Relaxed structures: Ga4Al2As3Sb3

In Ga4Al2As3Sb3, every Sb atom was replaced by P or Bi. Each began in the structure of Ga4Al2As3Sb3, and the atoms and the lattice relaxed within its symmetry.

Ga4Al2As3Sb3 (P3m1), relaxed in WC (GPAW):
{"group": "P3m1", "cell": {"a": 4.181, "c": 20.512}, "sites": [["Al", "1a", 0, 0, 0.9992], ["Al", "1c", "2/3", "1/3", 0.8214], ["As", "1a", 0, 0, 0.6277], ["As", "1b", "1/3", "2/3", 0.2955], ["As", "1b", "1/3", "2/3", 0.7855], ["Ga", "1a", 0, 0, 0.5078], ["Ga", "1b", "1/3", "2/3", 0.1756], ["Ga", "1b", "1/3", "2/3", 0.6645], ["Ga", "1c", "2/3", "1/3", 0.3321], ["Sb", "1a", 0, 0, 0.1285], ["Sb", "1c", "2/3", "1/3", 0.4611], ["Sb", "1c", "2/3", "1/3", 0.9511]]}

Ga4Al2As3Sb3 (P3m1), relaxed in SG4 (VASP):
{"group": "P3m1", "cell": {"a": 4.166, "c": 20.452}, "sites": [["Al", "1a", 0, 0, 0.9995], ["Al", "1c", "2/3", "1/3", 0.8205], ["As", "1a", 0, 0, 0.6277], ["As", "1b", "1/3", "2/3", 0.2959], ["As", "1b", "1/3", "2/3", 0.7847], ["Ga", "1a", 0, 0, 0.5083], ["Ga", "1b", "1/3", "2/3", 0.1765], ["Ga", "1b", "1/3", "2/3", 0.664], ["Ga", "1c", "2/3", "1/3", 0.332], ["Sb", "1a", 0, 0, 0.129], ["Sb", "1c", "2/3", "1/3", 0.4612], ["Sb", "1c", "2/3", "1/3", 0.9506]]}

Ga4Al2As3Sb3 (P3m1), relaxed in r2SCAN+D3(BJ) (GPAW):
{"group": "P3m1", "cell": {"a": 4.161, "c": 20.418}, "sites": [["Al", "1a", 0, 0, 0.9993], ["Al", "1c", "2/3", "1/3", 0.8211], ["As", "1a", 0, 0, 0.6276], ["As", "1b", "1/3", "2/3", 0.2954], ["As", "1b", "1/3", "2/3", 0.7852], ["Ga", "1a", 0, 0, 0.5077], ["Ga", "1b", "1/3", "2/3", 0.1756], ["Ga", "1b", "1/3", "2/3", 0.6645], ["Ga", "1c", "2/3", "1/3", 0.3324], ["Sb", "1a", 0, 0, 0.1288], ["Sb", "1c", "2/3", "1/3", 0.4614], ["Sb", "1c", "2/3", "1/3", 0.951]]}

Ga4Al2As3P3 (P3m1), relaxed in r2SCAN (VASP):
{"group": "P3m1", "cell": {"a": 3.935, "c": 19.261}, "sites": [["Al", "1a", 0, 0, 0.0008], ["Al", "1c", "2/3", "1/3", 0.8385], ["As", "1a", 0, 0, 0.6232], ["As", "1b", "1/3", "2/3", 0.2902], ["As", "1b", "1/3", "2/3", 0.7944], ["Ga", "1a", 0, 0, 0.4959], ["Ga", "1b", "1/3", "2/3", 0.1631], ["Ga", "1b", "1/3", "2/3", 0.6673], ["Ga", "1c", "2/3", "1/3", 0.3344], ["P", "1a", 0, 0, 0.1237], ["P", "1c", "2/3", "1/3", 0.4569], ["P", "1c", "2/3", "1/3", 0.9616]]}

Ga4Al2As3P3 (P3m1), relaxed in PBEsol (VASP):
{"group": "P3m1", "cell": {"a": 3.931, "c": 19.238}, "sites": [["Al", "1a", 0, 0, 0.0011], ["Al", "1c", "2/3", "1/3", 0.8387], ["As", "1a", 0, 0, 0.6229], ["As", "1b", "1/3", "2/3", 0.2902], ["As", "1b", "1/3", "2/3", 0.7941], ["Ga", "1a", 0, 0, 0.4956], ["Ga", "1b", "1/3", "2/3", 0.1631], ["Ga", "1b", "1/3", "2/3", 0.667], ["Ga", "1c", "2/3", "1/3", 0.3344], ["P", "1a", 0, 0, 0.1241], ["P", "1c", "2/3", "1/3", 0.4568], ["P", "1c", "2/3", "1/3", 0.962]]}

Ga4Al2As3P3 (P3m1), relaxed in WC (GPAW):
{"group": "P3m1", "cell": {"a": 3.949, "c": 19.316}, "sites": [["Al", "1a", 0, 0, 0.0005], ["Al", "1c", "2/3", "1/3", 0.839], ["As", "1a", 0, 0, 0.6235], ["As", "1b", "1/3", "2/3", 0.2897], ["As", "1b", "1/3", "2/3", 0.7951], ["Ga", "1a", 0, 0, 0.4961], ["Ga", "1b", "1/3", "2/3", 0.1625], ["Ga", "1b", "1/3", "2/3", 0.6678], ["Ga", "1c", "2/3", "1/3", 0.334], ["P", "1a", 0, 0, 0.123], ["P", "1c", "2/3", "1/3", 0.4569], ["P", "1c", "2/3", "1/3", 0.9619]]}

Ga4Al2As3P3 (P3m1), relaxed in r2SCAN+D3(BJ) (GPAW):
{"group": "P3m1", "cell": {"a": 3.929, "c": 19.227}, "sites": [["Al", "1a", 0, 0, 0.0006], ["Al", "1c", "2/3", "1/3", 0.8385], ["As", "1a", 0, 0, 0.6234], ["As", "1b", "1/3", "2/3", 0.2901], ["As", "1b", "1/3", "2/3", 0.7946], ["Ga", "1a", 0, 0, 0.4963], ["Ga", "1b", "1/3", "2/3", 0.1631], ["Ga", "1b", "1/3", "2/3", 0.6674], ["Ga", "1c", "2/3", "1/3", 0.3341], ["P", "1a", 0, 0, 0.1234], ["P", "1c", "2/3", "1/3", 0.457], ["P", "1c", "2/3", "1/3", 0.9615]]}

Ga4Al2As3Bi3 (P3m1), relaxed in PBEsol (VASP):
{"group": "P3m1", "cell": {"a": 4.241, "c": 20.885}, "sites": [["Al", "1a", 0, 0, 0.9984], ["Al", "1c", "2/3", "1/3", 0.816], ["As", "1a", 0, 0, 0.6297], ["As", "1b", "1/3", "2/3", 0.2971], ["As", "1b", "1/3", "2/3", 0.7827], ["Bi", "1a", 0, 0, 0.1292], ["Bi", "1c", "2/3", "1/3", 0.4621], ["Bi", "1c", "2/3", "1/3", 0.9475], ["Ga", "1a", 0, 0, 0.5126], ["Ga", "1b", "1/3", "2/3", 0.1798], ["Ga", "1b", "1/3", "2/3", 0.664], ["Ga", "1c", "2/3", "1/3", 0.3311]]}

Ga4Al2As3Bi3 (P3m1), relaxed in WC (GPAW):
{"group": "P3m1", "cell": {"a": 4.247, "c": 20.91}, "sites": [["Al", "1a", 0, 0, 0.9983], ["Al", "1c", "2/3", "1/3", 0.8164], ["As", "1a", 0, 0, 0.6298], ["As", "1b", "1/3", "2/3", 0.297], ["As", "1b", "1/3", "2/3", 0.7832], ["Bi", "1a", 0, 0, 0.1289], ["Bi", "1c", "2/3", "1/3", 0.462], ["Bi", "1c", "2/3", "1/3", 0.9477], ["Ga", "1a", 0, 0, 0.5121], ["Ga", "1b", "1/3", "2/3", 0.1792], ["Ga", "1b", "1/3", "2/3", 0.6641], ["Ga", "1c", "2/3", "1/3", 0.3313]]}

Ga4Al2As3Bi3 (P3m1), relaxed in SG4 (VASP):
{"group": "P3m1", "cell": {"a": 4.231, "c": 20.852}, "sites": [["Al", "1a", 0, 0, 0.9983], ["Al", "1c", "2/3", "1/3", 0.8156], ["As", "1a", 0, 0, 0.63], ["As", "1b", "1/3", "2/3", 0.2973], ["As", "1b", "1/3", "2/3", 0.7826], ["Bi", "1a", 0, 0, 0.129], ["Bi", "1c", "2/3", "1/3", 0.462], ["Bi", "1c", "2/3", "1/3", 0.9471], ["Ga", "1a", 0, 0, 0.513], ["Ga", "1b", "1/3", "2/3", 0.1801], ["Ga", "1b", "1/3", "2/3", 0.6639], ["Ga", "1c", "2/3", "1/3", 0.331]]}

Ga4Al2As3Bi3 (P3m1), relaxed in r2SCAN+D3(BJ) (GPAW):
{"group": "P3m1", "cell": {"a": 4.228, "c": 20.811}, "sites": [["Al", "1a", 0, 0, 0.9984], ["Al", "1c", "2/3", "1/3", 0.8165], ["As", "1a", 0, 0, 0.6294], ["As", "1b", "1/3", "2/3", 0.2969], ["As", "1b", "1/3", "2/3", 0.7828], ["Bi", "1a", 0, 0, 0.1292], ["Bi", "1c", "2/3", "1/3", 0.4622], ["Bi", "1c", "2/3", "1/3", 0.9479], ["Ga", "1a", 0, 0, 0.5119], ["Ga", "1b", "1/3", "2/3", 0.1794], ["Ga", "1b", "1/3", "2/3", 0.6638], ["Ga", "1c", "2/3", "1/3", 0.3316]]}

Ga4Al2As3Bi3 (P3m1), held on the lattice of Ga4Al2As3Sb3, relaxed in r2SCAN (VASP):
{"group": "P3m1", "cell": {"a": 4.184, "c": 20.529}, "sites": [["Al", "1a", 0, 0, 0.9981], ["Al", "1c", "2/3", "1/3", 0.8163], ["As", "1a", 0, 0, 0.63], ["As", "1b", "1/3", "2/3", 0.2972], ["As", "1b", "1/3", "2/3", 0.7831], ["Bi", "1a", 0, 0, 0.1288], ["Bi", "1c", "2/3", "1/3", 0.462], ["Bi", "1c", "2/3", "1/3", 0.9475], ["Ga", "1a", 0, 0, 0.5124], ["Ga", "1b", "1/3", "2/3", 0.1796], ["Ga", "1b", "1/3", "2/3", 0.6638], ["Ga", "1c", "2/3", "1/3", 0.3311]]}

Ga4Al2As3Bi3 (P3m1), held on the lattice of Ga4Al2As3Sb3, relaxed in PBEsol (VASP):
{"group": "P3m1", "cell": {"a": 4.176, "c": 20.492}, "sites": [["Al", "1a", 0, 0, 0.9984], ["Al", "1c", "2/3", "1/3", 0.8159], ["As", "1a", 0, 0, 0.6301], ["As", "1b", "1/3", "2/3", 0.2976], ["As", "1b", "1/3", "2/3", 0.7828], ["Bi", "1a", 0, 0, 0.1291], ["Bi", "1c", "2/3", "1/3", 0.462], ["Bi", "1c", "2/3", "1/3", 0.9472], ["Ga", "1a", 0, 0, 0.5124], ["Ga", "1b", "1/3", "2/3", 0.1799], ["Ga", "1b", "1/3", "2/3", 0.6635], ["Ga", "1c", "2/3", "1/3", 0.3312]]}

Ga4Al2As3Bi3 (P3m1), held on the lattice of Ga4Al2As3Sb3, relaxed in WC (GPAW):
{"group": "P3m1", "cell": {"a": 4.181, "c": 20.512}, "sites": [["Al", "1a", 0, 0, 0.9983], ["Al", "1c", "2/3", "1/3", 0.8162], ["As", "1a", 0, 0, 0.6302], ["As", "1b", "1/3", "2/3", 0.2975], ["As", "1b", "1/3", "2/3", 0.7835], ["Bi", "1a", 0, 0, 0.1288], ["Bi", "1c", "2/3", "1/3", 0.4619], ["Bi", "1c", "2/3", "1/3", 0.9473], ["Ga", "1a", 0, 0, 0.512], ["Ga", "1b", "1/3", "2/3", 0.1793], ["Ga", "1b", "1/3", "2/3", 0.6638], ["Ga", "1c", "2/3", "1/3", 0.3314]]}

Ga4Al2As3Bi3 (P3m1), held on the lattice of Ga4Al2As3Sb3, relaxed in r2SCAN+D3(BJ) (GPAW):
{"group": "P3m1", "cell": {"a": 4.161, "c": 20.418}, "sites": [["Al", "1a", 0, 0, 0.9984], ["Al", "1c", "2/3", "1/3", 0.8161], ["As", "1a", 0, 0, 0.6299], ["As", "1b", "1/3", "2/3", 0.2975], ["As", "1b", "1/3", "2/3", 0.7832], ["Bi", "1a", 0, 0, 0.1291], ["Bi", "1c", "2/3", "1/3", 0.4619], ["Bi", "1c", "2/3", "1/3", 0.9474], ["Ga", "1a", 0, 0, 0.5119], ["Ga", "1b", "1/3", "2/3", 0.1796], ["Ga", "1b", "1/3", "2/3", 0.6636], ["Ga", "1c", "2/3", "1/3", 0.3313]]}
